Relaxed structures: CsCuZrSe3

One point defect at a time was put into CsCuZrSe3: Cu-on-Se antisite (4-fold site); Zr vacancy. The perfect cell has 36 atoms. Its lattice was held, and the atoms relaxed.

CsCuZrSe3 (Cmcm), relaxed in r2SCAN+rVV10:
{"group": "Cmcm", "cell": {"a": 3.903, "b": 15.87, "c": 10.209}, "sites": [["Cs", "4c", 0, 0.2556, 0.75], ["Cu", "4c", 0, 0.4663, 0.25], ["Se", "4c", 0, 0.0583, 0.25], ["Se", "8f", 0, 0.3855, 0.0513], ["Zr", "4a", 0, 0, 0]]}

A neutral Cu-on-Se antisite (4-fold site) in CsCuZrSe3 (Cmcm), 36-atom cell, relaxed in r2SCAN:
{"group": "Amm2", "cell": {"a": 10.259, "b": 11.79, "c": 16.109}, "sites": [["Cs", "2a", 0, 0, 0.0746], ["Cs", "2b", 0.5, 0, 0.5868], ["Cs", "4d", 0, 0.1694, 0.5811], ["Cs", "4e", 0.5, 0.1654, 0.0875], ["Cu", "2a", 0, 0, 0.7999], ["Cu", "2b", 0.5, 0, 0.283], ["Cu", "2b", 0.5, 0, 0.8633], ["Cu", "4d", 0, 0.1607, 0.2995], ["Cu", "4e", 0.5, 0.1731, 0.3673], ["Se", "2a", 0, 0, 0.3966], ["Se", "4c", 0.1977, 0, 0.7196], ["Se", "4c", 0.3038, 0, 0.9451], ["Se", "4d", 0, 0.1691, 0.8886], ["Se", "4e", 0.5, 0.1684, 0.7732], ["Se", "8f", 0.2013, 0.1619, 0.221], ["Se", "8f", 0.3038, 0.1665, 0.4459], ["Zr", "4c", 0.239, 0, 0.3365], ["Zr", "8f", 0.2505, 0.1657, 0.8328]]}

A neutral Cu-on-Se antisite (4-fold site) in CsCuZrSe3 (Cmcm), 36-atom cell, relaxed in PBEsol:
{"group": "Amm2", "cell": {"a": 10.095, "b": 11.606, "c": 15.854}, "sites": [["Cs", "2a", 0, 0, 0.0753], ["Cs", "2b", 0.5, 0, 0.5854], ["Cs", "4d", 0, 0.1695, 0.5826], ["Cs", "4e", 0.5, 0.165, 0.0864], ["Cu", "2a", 0, 0, 0.8016], ["Cu", "2b", 0.5, 0, 0.2798], ["Cu", "2b", 0.5, 0, 0.8616], ["Cu", "4d", 0, 0.1604, 0.3007], ["Cu", "4e", 0.5, 0.1752, 0.3664], ["Se", "2a", 0, 0, 0.3996], ["Se", "4c", 0.1971, 0, 0.7179], ["Se", "4c", 0.3045, 0, 0.947], ["Se", "4d", 0, 0.1695, 0.8913], ["Se", "4e", 0.5, 0.1681, 0.7698], ["Se", "8f", 0.2012, 0.1617, 0.2192], ["Se", "8f", 0.3042, 0.1665, 0.4478], ["Zr", "4c", 0.2394, 0, 0.3363], ["Zr", "8f", 0.2509, 0.1658, 0.8329]]}

A neutral Cu-on-Se antisite (4-fold site) in CsCuZrSe3 (Cmcm), 36-atom cell, relaxed in r2SCAN+rVV10:
{"group": "Amm2", "cell": {"a": 10.209, "b": 11.709, "c": 15.87}, "sites": [["Cs", "2a", 0, 0, 0.0745], ["Cs", "2b", 0.5, 0, 0.5876], ["Cs", "4d", 0, 0.1695, 0.5805], ["Cs", "4e", 0.5, 0.1648, 0.0883], ["Cu", "2a", 0, 0, 0.7987], ["Cu", "2b", 0.5, 0, 0.2809], ["Cu", "2b", 0.5, 0, 0.8646], ["Cu", "4d", 0, 0.1607, 0.2982], ["Cu", "4e", 0.5, 0.1718, 0.3682], ["Se", "2a", 0, 0, 0.3968], ["Se", "4c", 0.1984, 0, 0.7175], ["Se", "4c", 0.3028, 0, 0.9472], ["Se", "4d", 0, 0.1691, 0.8891], ["Se", "4e", 0.5, 0.1687, 0.773], ["Se", "8f", 0.2021, 0.1619, 0.219], ["Se", "8f", 0.3032, 0.1666, 0.4482], ["Zr", "4c", 0.2402, 0, 0.3367], ["Zr", "8f", 0.2505, 0.1659, 0.8328]]}

A neutral Zr vacancy in CsCuZrSe3 (Cmcm), 36-atom cell, spin-polarized, relaxed in r2SCAN:
{"group": "C2/m", "cell": {"a": 16.109, "b": 11.79, "c": 10.259, "beta": 90.0}, "sites": [["Cs", "4i", 0.2495, 0, 0.7616], ["Cs", "8j", 0.24, 0.1628, 0.2487], ["Cu", "4i", 0.032, 0.5, 0.7511], ["Cu", "8j", 0.0337, 0.168, 0.7539], ["Se", "4i", 0.0498, 0, 0.2505], ["Se", "4i", 0.1126, 0.5, 0.5522], ["Se", "4i", 0.113, 0.5, 0.9445], ["Se", "8j", 0.0591, 0.3352, 0.2518], ["Se", "8j", 0.1125, 0.1691, 0.552], ["Se", "8j", 0.1155, 0.1825, 0.9432], ["Zr", "2c", 0, 0, 0.5], ["Zr", "4g", 0, 0.3293, 0], ["Zr", "4h", 0, 0.3341, 0.5]]}

A neutral Zr vacancy in CsCuZrSe3 (Cmcm), 36-atom cell, spin-polarized, relaxed in PBEsol:
{"group": "C2/m", "cell": {"a": 15.854, "b": 11.606, "c": 10.095, "beta": 90.0}, "sites": [["Cs", "4i", 0.2481, 0, 0.7598], ["Cs", "8j", 0.2409, 0.163, 0.2479], ["Cu", "4i", 0.0314, 0.5, 0.7512], ["Cu", "8j", 0.0326, 0.1705, 0.7509], ["Se", "4i", 0.0516, 0, 0.2481], ["Se", "4i", 0.1144, 0.5, 0.5528], ["Se", "4i", 0.1152, 0.5, 0.945], ["Se", "8j", 0.0621, 0.3359, 0.2515], ["Se", "8j", 0.1147, 0.169, 0.5509], ["Se", "8j", 0.1159, 0.1803, 0.943], ["Zr", "2c", 0, 0, 0.5], ["Zr", "4g", 0, 0.3301, 0], ["Zr", "4h", 0, 0.3339, 0.5]]}

A neutral Zr vacancy in CsCuZrSe3 (Cmcm), 36-atom cell, spin-polarized, relaxed in r2SCAN+rVV10:
{"group": "C2/m", "cell": {"a": 15.87, "b": 11.709, "c": 10.209, "beta": 90.0}, "sites": [["Cs", "4i", 0.2494, 0.5, 0.2404], ["Cs", "8j", 0.2401, 0.1628, 0.2485], ["Cu", "4i", 0.0336, 0.5, 0.7511], ["Cu", "8j", 0.0352, 0.1681, 0.7534], ["Se", "4i", 0.0497, 0, 0.2488], ["Se", "4i", 0.1149, 0.5, 0.5512], ["Se", "4i", 0.1151, 0.5, 0.9459], ["Se", "8j", 0.0593, 0.3351, 0.2517], ["Se", "8j", 0.1148, 0.169, 0.551], ["Se", "8j", 0.1169, 0.18, 0.9449], ["Zr", "2c", 0, 0, 0.5], ["Zr", "4g", 0, 0.3289, 0], ["Zr", "4h", 0, 0.3341, 0.5]]}
